Relaxed structures: BaHfS3

In BaHfS3, every Hf atom was replaced by Ti or Zr. Each began in the structure of BaHfS3, and the atoms and the lattice relaxed within its symmetry.

BaHfS3 (Cmmm), relaxed in r2SCAN+SOC:
{"group": "Cmmm", "cell": {"a": 6.916, "b": 14.582, "c": 4.96}, "sites": [["Ba", "4i", 0, 0.1494, 0], ["Hf", "4j", 0, 0.3786, 0.5], ["S", "4f", 0.25, 0.25, 0.5], ["S", "4h", 0.2403, 0, 0.5], ["S", "4i", 0, 0.3672, 0]]}

BaTiS3 (Cmmm), unstable to distortion according to a learned potential, relaxed in PBEsol:
{"group": "Cmmm", "cell": {"a": 6.631, "b": 13.913, "c": 4.702}, "sites": [["Ba", "4i", 0, 0.1472, 0], ["S", "4f", 0.25, 0.25, 0.5], ["S", "4h", 0.2409, 0, 0.5], ["S", "4i", 0, 0.3736, 0], ["Ti", "4j", 0, 0.3791, 0.5]]}

BaTiS3 (Cmmm), unstable to distortion according to a learned potential, relaxed in r2SCAN:
{"group": "Cmmm", "cell": {"a": 6.768, "b": 14.115, "c": 4.755}, "sites": [["Ba", "4i", 0, 0.1471, 0], ["S", "4f", 0.25, 0.25, 0.5], ["S", "4h", 0.2472, 0, 0.5], ["S", "4i", 0, 0.372, 0], ["Ti", "4j", 0, 0.3787, 0.5]]}

BaTiS3 (Cmmm), unstable to distortion according to a learned potential, relaxed in r2SCAN+SOC:
{"group": "Cmmm", "cell": {"a": 6.768, "b": 14.115, "c": 4.754}, "sites": [["Ba", "4i", 0, 0.1471, 0], ["S", "4f", 0.25, 0.25, 0.5], ["S", "4h", 0.2471, 0, 0.5], ["S", "4i", 0, 0.372, 0], ["Ti", "4j", 0, 0.3787, 0.5]]}

BaZrS3 (Cmmm), relaxed in PBEsol:
{"group": "Cmmm", "cell": {"a": 6.814, "b": 14.563, "c": 4.948}, "sites": [["Ba", "4i", 0, 0.1516, 0], ["S", "4f", 0.25, 0.25, 0.5], ["S", "4h", 0.2337, 0, 0.5], ["S", "4i", 0, 0.3671, 0], ["Zr", "4j", 0, 0.3795, 0.5]]}

BaZrS3 (Cmmm), relaxed in r2SCAN+SOC:
{"group": "Cmmm", "cell": {"a": 6.939, "b": 14.741, "c": 4.999}, "sites": [["Ba", "4i", 0, 0.151, 0], ["S", "4f", 0.25, 0.25, 0.5], ["S", "4h", 0.239, 0, 0.5], ["S", "4i", 0, 0.3666, 0], ["Zr", "4j", 0, 0.3789, 0.5]]}

BaTiS3 (Cmmm), held on the lattice of BaHfS3, relaxed in HSE06:
{"group": "Cmmm", "cell": {"a": 6.909, "b": 14.599, "c": 4.964}, "sites": [["Ba", "4i", 0, 0.157, 0], ["S", "4f", 0.25, 0.25, 0.5], ["S", "4h", 0.2366, 0.5, 0.5], ["S", "4i", 0, 0.3689, 0], ["Ti", "4j", 0, 0.3799, 0.5]]}

BaTiS3 (Cmmm), held on the lattice of BaHfS3, relaxed in PBEsol:
{"group": "Cmmm", "cell": {"a": 6.802, "b": 14.429, "c": 4.917}, "sites": [["Ba", "4i", 0, 0.1549, 0], ["S", "4f", 0.25, 0.25, 0.5], ["S", "4h", 0.2443, 0.5, 0.5], ["S", "4i", 0, 0.3702, 0], ["Ti", "4j", 0, 0.3794, 0.5]]}

BaTiS3 (Cmmm), held on the lattice of BaHfS3, relaxed in r2SCAN:
{"group": "Cmmm", "cell": {"a": 6.918, "b": 14.589, "c": 4.961}, "sites": [["Ba", "4i", 0, 0.1544, 0], ["S", "4f", 0.25, 0.25, 0.5], ["S", "4h", 0.2402, 0.5, 0.5], ["S", "4i", 0, 0.3693, 0], ["Ti", "4j", 0, 0.3793, 0.5]]}

BaTiS3 (Cmmm), held on the lattice of BaHfS3, relaxed in r2SCAN+SOC:
{"group": "Cmmm", "cell": {"a": 6.916, "b": 14.582, "c": 4.959}, "sites": [["Ba", "4i", 0, 0.1542, 0], ["S", "4f", 0.25, 0.25, 0.5], ["S", "4h", 0.2404, 0.5, 0.5], ["S", "4i", 0, 0.3694, 0], ["Ti", "4j", 0, 0.3793, 0.5]]}
